Relaxed structures: Ni2Ge

Films of Ni2Ge with (100) faces were cut to different thicknesses. Each has the bulk's composition, and bare surfaces. The in-plane lattice was held at the bulk's, and all atoms relaxed.

The (100) surface of Ni2Ge (Pnma), 5.2 Å film, relaxed in PBE (VASP):
12
Lattice="3.839 0 0 0 7.2737 0 0 0 17.7" pbc="T T F"
Ni 2.879 5.133 6.896
Ge 2.879 2.763 7.207
Ge 0.96 6.465 7.275
Ni 2.879 0.377 7.894
Ni 0.96 4.143 8.111
Ni 0.96 1.738 8.42
Ni 2.879 5.536 9.28
Ni 2.879 3.131 9.589
Ni 0.96 6.897 9.806
Ge 2.879 0.809 10.425
Ge 0.96 4.511 10.493
Ni 0.96 2.141 10.804

The (100) surface of Ni2Ge (Pnma), 7.7 Å film, relaxed in PBE (VASP):
18
Lattice="3.839 0 0 0 7.2737 0 0 0 20.2793" pbc="T T F"
Ni 2.879 5.095 6.825
Ge 2.879 2.781 7.242
Ge 0.96 6.4 7.252
Ni 2.879 0.414 7.519
Ni 0.96 4.085 8.045
Ni 0.96 1.609 8.541
Ni 2.879 5.768 9.217
Ni 2.879 3.211 9.644
Ge 2.879 0.846 9.916
Ge 0.96 4.483 10.363
Ni 0.96 6.847 10.635
Ni 0.96 2.131 11.062
Ni 2.879 5.246 11.739
Ni 2.879 0.448 12.235
Ni 0.96 4.051 12.761
Ge 2.879 2.764 13.028
Ge 0.96 6.417 13.037
Ni 0.96 1.459 13.454

The (100) surface of Ni2Ge (Pnma), 10.3 Å film, relaxed in PBE (VASP):
24
Lattice="3.839 0 0 0 7.2737 0 0 0 22.8586" pbc="T T F"
Ni 2.879 5.048 6.785
Ge 0.96 6.347 7.209
Ge 2.879 2.741 7.256
Ni 2.879 0.367 7.473
Ni 0.96 4.036 8.025
Ni 0.96 1.562 8.57
Ni 2.879 5.721 9.187
Ni 2.879 3.163 9.674
Ge 2.879 0.775 9.868
Ge 0.96 4.487 10.324
Ni 0.96 6.829 10.633
Ni 0.96 2.154 11.129
Ni 2.879 5.12 11.73
Ni 2.879 0.445 12.226
Ge 2.879 2.787 12.534
Ge 0.96 6.499 12.991
Ni 0.96 4.111 13.185
Ni 0.96 1.552 13.672
Ni 2.879 5.711 14.288
Ni 2.879 3.238 14.833
Ni 0.96 6.906 15.386
Ge 2.879 0.926 15.65
Ge 0.96 4.533 15.602
Ni 0.96 2.226 16.073
